Relaxed structures: BaPdS2

In BaPdS2, a fraction x of the S atoms was replaced by Se. Every composition used one cell of 8 atoms with 4 of these sites, and the atoms and the lattice relaxed.

BaPdS2 (Cmcm), relaxed in r2SCAN (VASP):
{"group": "Cmcm", "cell": {"a": 6.825, "b": 10.708, "c": 5.653}, "sites": [["Ba", "4c", 0, 0.3492, 0.75], ["Pd", "4a", 0, 0, 0], ["S", "8g", 0.2358, 0.0949, 0.75]]}

BaPdS2 (Cmcm), relaxed in optPBE-vdW (VASP):
{"group": "Cmcm", "cell": {"a": 6.846, "b": 10.716, "c": 5.699}, "sites": [["Ba", "4c", 0, 0.3494, 0.75], ["Pd", "4a", 0, 0, 0], ["S", "8g", 0.2382, 0.0969, 0.75]]}

BaPdS2 (Cmcm), relaxed in AM05 (Quantum ESPRESSO):
{"group": "Cmcm", "cell": {"a": 6.745, "b": 10.643, "c": 5.633}, "sites": [["Ba", "4c", 0, 0.349, 0.75], ["Pd", "4a", 0, 0, 0], ["S", "8g", 0.2362, 0.0943, 0.75]]}

BaPdS2 (Cmcm), relaxed in WC (SIESTA):
{"group": "Cmcm", "cell": {"a": 6.729, "b": 10.633, "c": 5.606}, "sites": [["Ba", "4c", 0, 0.3489, 0.75], ["Pd", "4a", 0, 0, 0], ["S", "8g", 0.2399, 0.0964, 0.75]]}

Ba2Pd2SeS3 (Pm), relaxed in PBEsol (VASP):
{"group": "Pm", "cell": {"a": 6.283, "b": 5.615, "c": 6.367, "beta": 115.31}, "sites": [["Ba", "1a", 0.339, 0, 0.6412], ["Ba", "1b", 0.6538, 0.5, 0.3551], ["Pd", "2c", 0.0075, 0.2487, 0.0027], ["S", "1a", 0.34, 0, 0.1402], ["S", "1a", 0.8584, 0, 0.6744], ["S", "1b", 0.144, 0.5, 0.3273], ["Se", "1b", 0.6499, 0.5, 0.8565]]}

Ba2Pd2SeS3 (Pm), relaxed in WC (SIESTA):
{"group": "Pm", "cell": {"a": 6.314, "b": 5.641, "c": 6.395, "beta": 115.17}, "sites": [["Ba", "1a", 0.3399, 0, 0.6425], ["Ba", "1b", 0.6586, 0.5, 0.3599], ["Pd", "2c", 0.0076, 0.2488, 0.0017], ["S", "1a", 0.3408, 0, 0.1401], ["S", "1a", 0.8576, 0, 0.6702], ["S", "1b", 0.1458, 0.5, 0.3271], ["Se", "1b", 0.6421, 0.5, 0.8569]]}

BaPdSeS (P21/m), relaxed in PBEsol (VASP):
{"group": "P2_1/m", "cell": {"a": 6.299, "b": 5.645, "c": 6.453, "beta": 115.21}, "sites": [["Ba", "2e", 0.3347, 0.75, 0.633], ["Pd", "2a", 0, 0, 0], ["S", "2e", 0.1439, 0.25, 0.3205], ["Se", "2e", 0.3566, 0.75, 0.1385]]}

BaPdSeS (P21/m), relaxed in optPBE-vdW (VASP):
{"group": "P2_1/m", "cell": {"a": 6.397, "b": 5.777, "c": 6.558, "beta": 114.66}, "sites": [["Ba", "2e", 0.3346, 0.75, 0.6326], ["Pd", "2a", 0, 0, 0], ["S", "2e", 0.1424, 0.25, 0.3214], ["Se", "2e", 0.3578, 0.75, 0.1376]]}

BaPdSeS (P21/m), relaxed in AM05 (Quantum ESPRESSO):
{"group": "P2_1/m", "cell": {"a": 6.335, "b": 5.704, "c": 6.494, "beta": 115.1}, "sites": [["Ba", "2e", 0.3375, 0.75, 0.637], ["Pd", "2a", 0, 0, 0], ["S", "2e", 0.1417, 0.25, 0.3171], ["Se", "2e", 0.3526, 0.75, 0.1404]]}

BaPdSeS (P21/m), relaxed in WC (SIESTA):
{"group": "P2_1/m", "cell": {"a": 6.329, "b": 5.668, "c": 6.482, "beta": 115.05}, "sites": [["Ba", "2e", 0.333, 0.75, 0.6309], ["Pd", "2a", 0, 0, 0], ["S", "2e", 0.1445, 0.25, 0.3221], ["Se", "2e", 0.3633, 0.75, 0.1388]]}

Ba2Pd2Se3S (Pm), relaxed in PBEsol (VASP):
{"group": "Pm", "cell": {"a": 6.417, "b": 5.679, "c": 6.485, "beta": 115.1}, "sites": [["Ba", "1a", 0.3466, 0, 0.6473], ["Ba", "1b", 0.6647, 0.5, 0.3684], ["Pd", "2c", 0.9954, 0.2486, 0.9901], ["S", "1a", 0.8579, 0, 0.6708], ["Se", "1a", 0.3449, 0, 0.1396], ["Se", "1b", 0.1469, 0.5, 0.332], ["Se", "1b", 0.6484, 0.5, 0.8616]]}

Ba2Pd2Se3S (Pm), relaxed in WC (SIESTA):
{"group": "Pm", "cell": {"a": 6.45, "b": 5.701, "c": 6.519, "beta": 114.89}, "sites": [["Ba", "1a", 0.3428, 0, 0.6431], ["Ba", "1b", 0.6599, 0.5, 0.3647], ["Pd", "2c", 0.9969, 0.2485, 0.9905], ["S", "1a", 0.8583, 0, 0.6717], ["Se", "1a", 0.3542, 0, 0.1396], ["Se", "1b", 0.1457, 0.5, 0.3397], ["Se", "1b", 0.6453, 0.5, 0.8601]]}

BaPdSe2 (Cmcm), relaxed in PBEsol (VASP):
{"group": "Cmcm", "cell": {"a": 7.0, "b": 10.985, "c": 5.718}, "sites": [["Ba", "4c", 0, 0.3509, 0.75], ["Pd", "4a", 0, 0, 0], ["Se", "8g", 0.2415, 0.0996, 0.75]]}

BaPdSe2 (Cmcm), relaxed in optPBE-vdW (VASP):
{"group": "Cmcm", "cell": {"a": 7.166, "b": 11.137, "c": 5.853}, "sites": [["Ba", "4c", 0, 0.3514, 0.25], ["Pd", "4a", 0, 0, 0], ["Se", "8g", 0.2412, 0.101, 0.25]]}

BaPdSe2 (Cmcm), relaxed in AM05 (Quantum ESPRESSO):
{"group": "Cmcm", "cell": {"a": 7.045, "b": 11.048, "c": 5.771}, "sites": [["Ba", "4c", 0, 0.3506, 0.75], ["Pd", "4a", 0, 0, 0], ["Se", "8g", 0.2395, 0.0981, 0.75]]}

BaPdSe2 (Cmcm), relaxed in WC (SIESTA):
{"group": "Cmcm", "cell": {"a": 7.065, "b": 11.033, "c": 5.721}, "sites": [["Ba", "4c", 0, 0.352, 0.25], ["Pd", "4a", 0, 0, 0], ["Se", "8g", 0.244, 0.1031, 0.25]]}
